Relaxed structures: GeBi2Se4

Sheets with different numbers of (0001) layers were taken from layered GeBi2Se4, stacked as in the bulk. Indices refer to the conventional cell of the ordered crystal (R-3m). Each sheet stands free in vacuum, and its atoms and in-plane lattice relaxed.

GeBi2Se4 (R-3m), relaxed in r2SCAN+rVV10 (our DFT code):
{"group": "R-3m", "cell": {"a": 4.09, "c": 39.169}, "sites": [["Bi", "6c", 0, 0, 0.4236], ["Ge", "3a", 0, 0, 0], ["Se", "6c", 0, 0, 0.1305], ["Se", "6c", 0, 0, 0.2936]]}

GeBi2Se4 (R-3m), relaxed in rVV10 (Quantum ESPRESSO):
{"group": "R-3m", "cell": {"a": 4.178, "c": 39.02}, "sites": [["Bi", "6c", 0, 0, 0.4256], ["Ge", "3a", 0, 0, 0], ["Se", "6c", 0, 0, 0.1334], ["Se", "6c", 0, 0, 0.2924]]}

GeBi2Se4 (R-3m), relaxed in LDA (VASP):
{"group": "R-3m", "cell": {"a": 4.05, "c": 37.666}, "sites": [["Bi", "6c", 0, 0, 0.4255], ["Ge", "3a", 0, 0, 0], ["Se", "6c", 0, 0, 0.1347], ["Se", "6c", 0, 0, 0.2928]]}

A sheet of GeBi2Se4 (R-3m), 1 layer, relaxed in r2SCAN+rVV10 (our DFT code):
7
Lattice="4.0806 0 0 -2.0403 3.5339 0 0 0 23.4161" pbc="T T F"
Se 0 0 6.581
Bi 0 2.356 8.16
Se 2.04 1.178 10.144
Ge 0 0 11.708
Se 0 2.356 13.272
Bi 2.04 1.178 15.256
Se 0 0 16.835

A sheet of GeBi2Se4 (R-3m), 1 layer, relaxed in rVV10 (Quantum ESPRESSO):
7
Lattice="4.1554 0 0 -2.0777 3.5986 0 0 0 23.4161" pbc="T T F"
Se 0 0 6.473
Bi 0 2.399 8.08
Se 2.078 1.2 10.098
Ge 0 0 11.708
Se 0 2.399 13.318
Bi 2.078 1.2 15.336
Se 0 0 16.943

A sheet of GeBi2Se4 (R-3m), 1 layer, relaxed in LDA (VASP):
7
Lattice="4.0314 0 0 -2.0157 3.4913 0 0 0 23.4161" pbc="T T F"
Se 0 0 6.627
Bi 0 2.328 8.213
Se 2.016 1.164 10.171
Ge 0 0 11.708
Se 0 2.328 13.245
Bi 2.016 1.164 15.204
Se 0 0 16.789

A sheet of GeBi2Se4 (R-3m), 2 layers, relaxed in r2SCAN+rVV10 (our DFT code):
14
Lattice="4.0859 0 0 -2.043 3.5385 0 0 0 36.446" pbc="T T F"
Se 0 0 6.573
Bi 0 2.359 8.149
Se 2.043 1.18 10.131
Ge 0 0 11.689
Se 0 2.359 13.251
Bi 2.043 1.18 15.228
Se 0 0 16.81
Se 0 2.359 19.635
Bi 2.043 1.18 21.218
Se 0 0 23.195
Ge 0 2.359 24.757
Se 2.043 1.18 26.315
Bi 0 0 28.297
Se 0 2.359 29.873

A sheet of GeBi2Se4 (R-3m), 2 layers, relaxed in rVV10 (Quantum ESPRESSO):
14
Lattice="4.1647 0 0 -2.0824 3.6068 0 0 0 36.446" pbc="T T F"
Se 0 0 6.46
Bi 0 2.405 8.061
Se 2.082 1.202 10.078
Ge 0 0 11.678
Se 0 2.405 13.289
Bi 2.082 1.202 15.295
Se 0 0 16.91
Se 0 2.405 19.536
Bi 2.082 1.202 21.151
Se 0 0 23.157
Ge 0 2.405 24.768
Se 2.082 1.202 26.368
Bi 0 0 28.385
Se 0 2.405 29.986

A sheet of GeBi2Se4 (R-3m), 2 layers, relaxed in LDA (VASP):
14
Lattice="4.0395 0 0 -2.0197 3.4983 0 0 0 36.446" pbc="T T F"
Se 0 0 6.853
Bi 0 2.332 8.432
Se 2.02 1.166 10.39
Ge 0 0 11.915
Se 0 2.332 13.456
Bi 2.02 1.166 15.404
Se 0 0 17.012
Se 0 2.332 19.434
Bi 2.02 1.166 21.042
Se 0 0 22.99
Ge 0 2.332 24.531
Se 2.02 1.166 26.056
Bi 0 0 28.014
Se 0 2.332 29.593
